Relaxed structures: MnFeIr2Co2Ga2

In MnFeIr2Co2Ga2, one Mn atom in 4 was replaced by Ti, V or Cu. All runs used one cell of 32 atoms, in which the atoms and the lattice relaxed.

Ti substituting for Mn in MnFeIr2Co2Ga2 (P-4m2), 1 in 4, spin-polarized, relaxed in r2SCAN:
{"group": "I-4m2", "cell": {"a": 8.367, "c": 11.801}, "sites": [["Co", "8i", 0, 0.2509, 0.6284], ["Co", "8i", 0, 0.251, 0.1285], ["Fe", "8h", 0.2499, 0.2501, 0.25], ["Ga", "2c", 0, 0.5, 0.25], ["Ga", "2d", 0, 0.5, 0.75], ["Ga", "4e", 0, 0, 0.2511], ["Ga", "8g", 0.2486, 0.2486, 0.5], ["Ir", "8i", 0, 0.2488, 0.8743], ["Ir", "8i", 0, 0.2505, 0.3735], ["Mn", "2b", 0, 0, 0.5], ["Mn", "4f", 0, 0.5, 0.5001], ["Ti", "2a", 0, 0, 0]]}

Ti substituting for Mn in MnFeIr2Co2Ga2 (P-4m2), 1 in 4, spin-polarized, relaxed in PBEsol:
{"group": "I-4m2", "cell": {"a": 8.309, "c": 11.696}, "sites": [["Co", "8i", 0, 0.2509, 0.6282], ["Co", "8i", 0, 0.2515, 0.1286], ["Fe", "8h", 0.25, 0.25, 0.75], ["Ga", "2c", 0, 0.5, 0.25], ["Ga", "2d", 0, 0.5, 0.75], ["Ga", "4e", 0, 0, 0.2511], ["Ga", "8g", 0.2488, 0.2488, 0.5], ["Ir", "8i", 0, 0.2495, 0.8749], ["Ir", "8i", 0, 0.2505, 0.3745], ["Mn", "2b", 0, 0, 0.5], ["Mn", "4f", 0, 0.5, 0.5001], ["Ti", "2a", 0, 0, 0]]}

V substituting for Mn in MnFeIr2Co2Ga2 (P-4m2), 1 in 4, spin-polarized, relaxed in r2SCAN:
{"group": "I-4m2", "cell": {"a": 8.367, "c": 11.767}, "sites": [["Co", "8i", 0, 0.2484, 0.1272], ["Co", "8i", 0, 0.2514, 0.6288], ["Fe", "8h", 0.2498, 0.2502, 0.75], ["Ga", "2c", 0, 0.5, 0.25], ["Ga", "2d", 0, 0.5, 0.75], ["Ga", "4e", 0, 0, 0.252], ["Ga", "8g", 0.2475, 0.2475, 0.5], ["Ir", "8i", 0, 0.2446, 0.8767], ["Ir", "8i", 0, 0.2507, 0.3732], ["Mn", "2b", 0, 0, 0.5], ["Mn", "4f", 0, 0.5, 0.5004], ["V", "2a", 0, 0, 0]]}

V substituting for Mn in MnFeIr2Co2Ga2 (P-4m2), 1 in 4, spin-polarized, relaxed in PBEsol:
{"group": "I-4m2", "cell": {"a": 8.312, "c": 11.649}, "sites": [["Co", "8i", 0, 0.2492, 0.1274], ["Co", "8i", 0, 0.2514, 0.6287], ["Fe", "8h", 0.2496, 0.2504, 0.75], ["Ga", "2c", 0, 0.5, 0.25], ["Ga", "2d", 0, 0.5, 0.75], ["Ga", "4e", 0, 0, 0.2517], ["Ga", "8g", 0.2477, 0.2477, 0.5], ["Ir", "8i", 0, 0.2456, 0.8773], ["Ir", "8i", 0, 0.2507, 0.3743], ["Mn", "2b", 0, 0, 0.5], ["Mn", "4f", 0, 0.5, 0.5006], ["V", "2a", 0, 0, 0]]}

Cu substituting for Mn in MnFeIr2Co2Ga2 (P-4m2), 1 in 4, spin-polarized, relaxed in r2SCAN:
{"group": "I-4m2", "cell": {"a": 8.345, "c": 11.796}, "sites": [["Co", "8i", 0, 0.2455, 0.1257], ["Co", "8i", 0, 0.25, 0.6278], ["Cu", "2a", 0, 0, 0], ["Fe", "8h", 0.2495, 0.2505, 0.25], ["Ga", "2c", 0, 0.5, 0.25], ["Ga", "2d", 0, 0.5, 0.75], ["Ga", "4e", 0, 0, 0.2516], ["Ga", "8g", 0.2481, 0.2481, 0.5], ["Ir", "8i", 0, 0.248, 0.8746], ["Ir", "8i", 0, 0.2505, 0.3732], ["Mn", "2b", 0, 0, 0.5], ["Mn", "4f", 0, 0.5, 0.0003]]}

Cu substituting for Mn in MnFeIr2Co2Ga2 (P-4m2), 1 in 4, spin-polarized, relaxed in PBEsol:
{"group": "I-4m2", "cell": {"a": 8.274, "c": 11.666}, "sites": [["Co", "8i", 0, 0.2487, 0.6267], ["Co", "8i", 0, 0.2511, 0.1278], ["Cu", "2a", 0, 0, 0], ["Fe", "8h", 0.2498, 0.2502, 0.25], ["Ga", "2c", 0, 0.5, 0.25], ["Ga", "2d", 0, 0.5, 0.75], ["Ga", "4e", 0, 0, 0.249], ["Ga", "8g", 0.2491, 0.2491, 0], ["Ir", "8i", 0, 0.2496, 0.375], ["Ir", "8i", 0, 0.2518, 0.874], ["Mn", "2b", 0, 0, 0.5], ["Mn", "4f", 0, 0.5, 0.0002]]}
